Crystal record: Ag7AuAl6 (Amm2)

Ag7AuAl6 was modelled from Au4Al3 (I4/mmm) by replacing 87.5% of the Au by Ag in an ordered pattern.

How was it computed?
The geometry is from PBEsol (VASP, 450 eV cutoff) under symmetry constraints. Values from the machine-learned potential SevenNet-0 and r2SCAN (VASP) follow a separate relaxation.

Computing times, on virtual CPUs of a shared Intel Xeon server
Method | k-points | One run
PBEsol (VASP) | 6×6×6 | 5.8 min on 1 CPU
r2SCAN (VASP) | 6×6×6 | 2.3 min on 6 CPUs
mBEEF (VASP) | 6×6×6 | 6.1 min on 2 CPUs
SevenNet-0 | n/a | under 1 s on 1 CPU
One run is the wall time to compute the 14-atom cell from scratch, at fixed geometry with those k-points, plus any analysis of its bands, orbitals and charges, which differs between methods.

A machine-learned potential finds that this structure, once disturbed, distorts and gains at least 10 meV per atom. The density of states is a broadened average over interpolated bands, and can be 20% or more from the value at the Fermi level itself.

What does the calculation predict?
Property | Method and value
Formation energy (eV/atom) | PBEsol gives −0.132, SevenNet-0 gives −0.117, r2SCAN gives −0.070
Volume per atom (Å³) | PBEsol gives 16.09, SevenNet-0 gives 16.90, r2SCAN gives 16.32
Density of states within 0.4 eV of E_F (states/eV per atom) | PBEsol gives 0.25, r2SCAN gives 0.24

It has no band gap in PBEsol.

What is known of its stability?
At 0 K, SevenNet-0 finds it unstable, with imaginary vibration at the zone centre (down to 55i cm⁻¹).

Where are the atoms?
data_Ag7AuAl6
_symmetry_space_group_name_H-M 'Amm2'
_symmetry_Int_Tables_number 38
_cell_length_a 4.787
_cell_length_b 4.788
_cell_length_c 19.663
_cell_angle_alpha 90
_cell_angle_beta 90
_cell_angle_gamma 90
loop_
_atom_site_label
_atom_site_fract_x
_atom_site_fract_y
_atom_site_fract_z
Al1 0 0 0.0016
Al2 0.5 0 0.5015
Al3 0 0 0.2889
Al4 0.5 0 0.7896
Al5 0.5 0 0.2114
Al6 0 0 0.7089
Ag1 0 0 0.1502
Ag2 0.5 0 0.6502
Ag3 0.5 0 0.3504
Ag4 0 0 0.8501
Ag5 0 0 0.427
Ag6 0.5 0 0.9304
Ag7 0.5 0 0.0716
Au1 0 0 0.5681